Relaxed structures: Hf3S5Se

One point defect at a time was put into Hf3S5Se: Se vacancy; Hf vacancy (site 2 of 3). The perfect cell has 36 atoms. Its lattice was held, and the atoms relaxed.

A neutral Se vacancy in Hf3S5Se (P3m1), 36-atom cell, spin-polarized, relaxed in r2SCAN+D3(BJ) (VASP):
{"group": "P3m1", "cell": {"a": 7.281, "c": 17.765}, "sites": [["Hf", "1b", "1/3", "2/3", 0.0023], ["Hf", "1b", "1/3", "2/3", 0.3325], ["Hf", "1b", "1/3", "2/3", 0.6621], ["Hf", "3d", 0.3333, 0.1666, 0.3324], ["Hf", "3d", 0.3333, 0.1667, 0.0032], ["Hf", "3d", 0.3399, 0.1699, 0.6585], ["S", "1a", 0, 0, 0.0833], ["S", "1a", 0, 0, 0.4128], ["S", "1c", "2/3", "1/3", 0.2523], ["S", "1c", "2/3", "1/3", 0.5794], ["S", "1c", "2/3", "1/3", 0.923], ["S", "3d", 0, 0.5, 0.4128], ["S", "3d", 0.0008, 0.5004, 0.083], ["S", "3d", 0.1661, 0.3323, 0.5828], ["S", "3d", 0.1662, 0.3323, 0.9224], ["S", "3d", 0.1667, 0.3334, 0.2523], ["Se", "3d", 0.5016, 0.0032, 0.7522]]}

A neutral Se vacancy in Hf3S5Se (P3m1), 36-atom cell, spin-polarized, relaxed in rev-vdW-DF2 (VASP) (doubtful):
{"group": "P3m1", "cell": {"a": 7.267, "c": 17.654}, "sites": [["Hf", "1b", "1/3", "2/3", 0.0024], ["Hf", "1b", "1/3", "2/3", 0.3327], ["Hf", "1b", "1/3", "2/3", 0.6613], ["Hf", "3d", 0.3332, 0.1666, 0.3326], ["Hf", "3d", 0.3333, 0.1666, 0.0033], ["Hf", "3d", 0.3385, 0.1692, 0.6585], ["S", "1a", 0, 0, 0.0851], ["S", "1a", 0, 0, 0.4146], ["S", "1c", "2/3", "1/3", 0.2509], ["S", "1c", "2/3", "1/3", 0.5781], ["S", "1c", "2/3", "1/3", 0.9214], ["S", "3d", 0.0008, 0.5004, 0.0847], ["S", "3d", 0.166, 0.332, 0.5808], ["S", "3d", 0.1661, 0.3323, 0.9208], ["S", "3d", 0.1667, 0.3334, 0.2509], ["S", "3d", 0.5, 0, 0.4148], ["Se", "3d", 0.5017, 0.0034, 0.7538]]}

A neutral Hf vacancy (site 2 of 3) in Hf3S5Se (P3m1), 36-atom cell, spin-polarized, relaxed in r2SCAN+D3(BJ) (VASP):
{"group": "P3m1", "cell": {"a": 7.281, "c": 17.765}, "sites": [["Hf", "1a", 0, 0, 0.0048], ["Hf", "1a", 0, 0, 0.6584], ["Hf", "3d", 0.0003, 0.5002, 0.0048], ["Hf", "3d", 0.0005, 0.5002, 0.3328], ["Hf", "3d", 0.5001, 0.0002, 0.6585], ["S", "1b", "1/3", "2/3", 0.2513], ["S", "1b", "1/3", "2/3", 0.5797], ["S", "1b", "1/3", "2/3", 0.9242], ["S", "1c", "2/3", "1/3", 0.0851], ["S", "1c", "2/3", "1/3", 0.4143], ["S", "3d", 0.1666, 0.3332, 0.0845], ["S", "3d", 0.1676, 0.3351, 0.4109], ["S", "3d", 0.3333, 0.1667, 0.5802], ["S", "3d", 0.3338, 0.1669, 0.9242], ["S", "3d", 0.3387, 0.1694, 0.2537], ["Se", "1c", "2/3", "1/3", 0.7504], ["Se", "3d", 0.1668, 0.3335, 0.7503]]}

A neutral Hf vacancy (site 2 of 3) in Hf3S5Se (P3m1), 36-atom cell, spin-polarized, relaxed in rev-vdW-DF2 (VASP) (doubtful):
{"group": "P3m1", "cell": {"a": 7.267, "c": 17.654}, "sites": [["Hf", "1a", 0, 0, 0.0057], ["Hf", "1a", 0, 0, 0.6575], ["Hf", "3d", 0.0001, 0.5001, 0.0057], ["Hf", "3d", 0.0002, 0.5001, 0.3326], ["Hf", "3d", 0.5, 0.0001, 0.6575], ["S", "1b", "1/3", "2/3", 0.2491], ["S", "1b", "1/3", "2/3", 0.5771], ["S", "1b", "1/3", "2/3", 0.9233], ["S", "1c", "2/3", "1/3", 0.0876], ["S", "1c", "2/3", "1/3", 0.4161], ["S", "3d", 0.1666, 0.3332, 0.0871], ["S", "3d", 0.1686, 0.3373, 0.4114], ["S", "3d", 0.3332, 0.1666, 0.5775], ["S", "3d", 0.3336, 0.1668, 0.9233], ["S", "3d", 0.339, 0.1695, 0.2534], ["Se", "1c", "2/3", "1/3", 0.7515], ["Se", "3d", 0.1668, 0.3335, 0.7515]]}
